Relaxed structures: WReO6

Sheets with different numbers of (001) layers were taken from layered WReO6, stacked as in the bulk. Indices refer to the conventional cell of the ordered crystal (Amm2). Each sheet stands free in vacuum, and its atoms and in-plane lattice relaxed.

A sheet of WReO6 (Amm2), 1 layer, relaxed in rev-vdW-DF2 (VASP):
8
Lattice="3.7527 0 0 0 3.7839 0 0 0 19.2912" pbc="T T F"
O 0 0 6.482
W 0 0 8.186
O 0 1.892 8.473
O 1.876 0 8.791
O 0 0 10.625
O 1.876 1.892 10.935
Re 1.876 0 11.1
O 1.876 0 12.804

A sheet of WReO6 (Amm2), 2 layers, relaxed in rev-vdW-DF2 (VASP):
16
Lattice="3.7571 0 0 0 3.7858 0 0 0 26.3439" pbc="T T F"
O 0 0 6.439
W 0 0 8.144
O 0 1.893 8.429
O 1.879 0 8.743
O 0 0 10.578
O 1.879 1.893 10.877
Re 1.879 0 11.053
O 1.879 0 12.75
O 0 1.893 13.589
W 0 1.893 15.304
O 0 0 15.569
O 1.879 1.893 15.89
O 0 1.893 17.705
O 1.879 0 18.039
Re 1.879 1.893 18.201
O 1.879 1.893 19.905
